Pb4Hg3S3Se4 (Cm)

This crystal was modelled from Pb4Sn3S3Se4 (Cm; itself made from PbSe by substitution) by replacing Sn by Hg.

The geometry is from PBEsol (GPAW, 550 eV cutoff) under symmetry constraints. Single-point runs followed with the hybrid HSE06 (VASP) and r2SCAN (VASP). Values from the machine-learned potential MACE-MPA-0 follow a separate relaxation.

Computing times, on virtual CPUs of a shared Intel Xeon server
Method | k-points | One run
PBEsol (GPAW) | 5×5×3 | 3.2 min on 8 CPUs
r2SCAN (VASP) | 5×5×3 | not given
r2SCANh (VASP) | 3×3×2 | not given
HSE06 (VASP) | 3×3×2 | not given
MACE-MPA-0 | n/a | under 1 s on 1 CPU
One run is the wall time to compute the 14-atom cell from scratch, at fixed geometry with those k-points, plus any analysis of its bands, orbitals and charges, which differs between methods. Semilocal runs correct the energies, forces and stresses of HSE06 (VASP) for a coarse k-mesh, and a single run's time leaves them out.

A machine-learned potential finds that this structure, once disturbed, distorts and gains at least 23 meV per atom. Spin-orbit coupling is left out of the properties listed below, though the crystal holds Hg and Pb. The formation energy's elemental references include the S8 molecule. The HSE06 k-mesh is coarse, which can put its gap about 0.1 eV off.

data_Pb4Hg3S3Se4
_symmetry_space_group_name_H-M 'Cm'
_symmetry_Int_Tables_number 8
_cell_length_a 13.066
_cell_length_b 5.968
_cell_length_c 9.362
_cell_angle_alpha 90
_cell_angle_beta 101.17
_cell_angle_gamma 90
loop_
_atom_site_label
_atom_site_fract_x
_atom_site_fract_y
_atom_site_fract_z
S1 0.4816 0 0.9879
S2 0.9172 0 0.2878
S3 0.3671 0 0.5626
Se1 0.6424 0 0.4307
Se2 0.1029 0 0.7028
Se3 0.8046 0 0.8668
Se4 0.1836 0 0.163
Hg1 0.9915 0 0.0204
Hg2 0.3008 0 0.8369
Hg3 0.1417 0 0.4325
Pb1 0.426 0 0.2797
Pb2 0.8623 0 0.5664
Pb3 0.7094 0 0.1402
Pb4 0.569 0 0.7222

Property | PBEsol | HSE06 | MACE-MPA-0 | r2SCAN
Band gap (eV) | 0.12 | 0.64 | n/a | 0.32
Formation energy (eV/atom) | −0.349 | n/a | −0.338 | n/a
Volume per atom (Å³) | 25.58 | n/a | 27.91 | n/a

At 0 K, MACE-MPA-0 finds it unstable, with imaginary vibration at the zone centre (down to 54i cm⁻¹).